Relaxed structures: ZrTaV4

One point defect at a time was put into ZrTaV4: V vacancy; V-on-Ta antisite. The perfect cell has 24 atoms. Its lattice was held, and the atoms relaxed.

ZrTaV4 (F-43m), relaxed in r2SCAN (VASP):
{"group": "F-43m", "cell": {"a": 7.217}, "sites": [["Ta", "4c", 0.25, 0.25, 0.25], ["V", "16e", 0.125, 0.125, 0.625], ["Zr", "4a", 0, 0, 0]]}

A neutral V vacancy in ZrTaV4 (F-43m), 24-atom cell, relaxed in r2SCAN (VASP):
{"group": "R3m", "cell": {"a": 10.207, "c": 12.501}, "sites": [["Ta", "3a", 0, 0, 0.7453], ["Ta", "9b", 0.0151, 0.5075, 0.7536], ["V", "9b", 0.082, 0.164, 0.5271], ["V", "9b", 0.1659, 0.083, 0.2214], ["V", "9b", 0.1669, 0.3338, 0.708], ["V", "18c", 0.0003, 0.2521, 0.8747], ["Zr", "3a", 0, 0, 0.0037], ["Zr", "9b", 0.171, 0.3421, 0.3325]]}

A neutral V vacancy in ZrTaV4 (F-43m), 24-atom cell, relaxed in PBEsol (Quantum ESPRESSO):
{"group": "R3m", "cell": {"a": 10.107, "c": 12.379}, "sites": [["Ta", "3a", 0, 0, 0.7453], ["Ta", "9b", 0.0145, 0.5072, 0.7531], ["V", "9b", 0.0814, 0.1629, 0.5267], ["V", "9b", 0.1644, 0.0822, 0.2223], ["V", "9b", 0.1668, 0.3337, 0.708], ["V", "18c", 0.0004, 0.2523, 0.8748], ["Zr", "3a", 0, 0, 0.0037], ["Zr", "9b", 0.1712, 0.3424, 0.3322]]}

A neutral V-on-Ta antisite in ZrTaV4 (F-43m), 24-atom cell, relaxed in r2SCAN (VASP):
{"group": "P-43m", "cell": {"a": 7.217}, "sites": [["Ta", "3d", 0, 0, 0.5], ["V", "1b", 0.5, 0.5, 0.5], ["V", "4e", 0.1251, 0.1251, 0.8749], ["V", "12i", 0.1267, 0.376, 0.624], ["Zr", "4e", 0.2514, 0.2514, 0.2514]]}

A neutral V-on-Ta antisite in ZrTaV4 (F-43m), 24-atom cell, relaxed in PBEsol (Quantum ESPRESSO):
{"group": "P-43m", "cell": {"a": 7.147}, "sites": [["Ta", "3d", 0, 0, 0.5], ["V", "1b", 0.5, 0.5, 0.5], ["V", "4e", 0.1252, 0.1252, 0.8748], ["V", "12i", 0.1268, 0.376, 0.624], ["Zr", "4e", 0.2515, 0.2515, 0.2515]]}
